Relaxed structures: ScZnInO4

One point defect at a time was put into ScZnInO4: Sc vacancy; Zn-on-In antisite. The perfect cell has 28 atoms. Its lattice was held, and the atoms relaxed.

ScZnInO4 (R3m), relaxed in LDA:
{"group": "R3m", "cell": {"a": 3.362, "c": 26.045}, "sites": [["In", "3a", 0, 0, 0.0003], ["O", "3a", 0, 0, 0.1213], ["O", "3a", 0, 0, 0.2954], ["O", "3a", 0, 0, 0.7074], ["O", "3a", 0, 0, 0.8678], ["Sc", "3a", 0, 0, 0.7869], ["Zn", "3a", 0, 0, 0.2209]]}

A neutral Sc vacancy in ScZnInO4 (R3m), 28-atom cell, spin-polarized, relaxed in LDA:
{"group": "R3m", "cell": {"a": 6.724, "c": 26.045}, "sites": [["In", "3a", 0, 0, 0.5057], ["In", "9b", 0.0006, 0.5003, 0.5024], ["O", "3a", 0, 0, 0.2048], ["O", "3a", 0, 0, 0.3752], ["O", "3a", 0, 0, 0.616], ["O", "3a", 0, 0, 0.8012], ["O", "9b", 0.1673, 0.3346, 0.5436], ["O", "9b", 0.1675, 0.3351, 0.1276], ["O", "9b", 0.1706, 0.3413, 0.962], ["O", "9b", 0.172, 0.3439, 0.6984], ["Sc", "9b", 0.0008, 0.5004, 0.7139], ["Zn", "3a", 0, 0, 0.2797], ["Zn", "9b", 0.0029, 0.5014, 0.2868]]}

A neutral Zn-on-In antisite in ScZnInO4 (R3m), 28-atom cell, spin-polarized, relaxed in LDA:
{"group": "R3m", "cell": {"a": 6.724, "c": 26.045}, "sites": [["In", "9b", 0.167, 0.334, 0.3334], ["O", "3a", 0, 0, 0.1325], ["O", "3a", 0, 0, 0.2928], ["O", "3a", 0, 0, 0.7052], ["O", "3a", 0, 0, 0.8757], ["O", "9b", 0.0025, 0.5012, 0.1315], ["O", "9b", 0.0068, 0.5034, 0.704], ["O", "9b", 0.1668, 0.3337, 0.2116], ["O", "9b", 0.1691, 0.3383, 0.6266], ["Sc", "3a", 0, 0, 0.214], ["Sc", "9b", 0.167, 0.334, 0.5483], ["Zn", "3a", 0, 0, 0.0001], ["Zn", "3a", 0, 0, 0.7799], ["Zn", "9b", 0.002, 0.501, 0.7779]]}
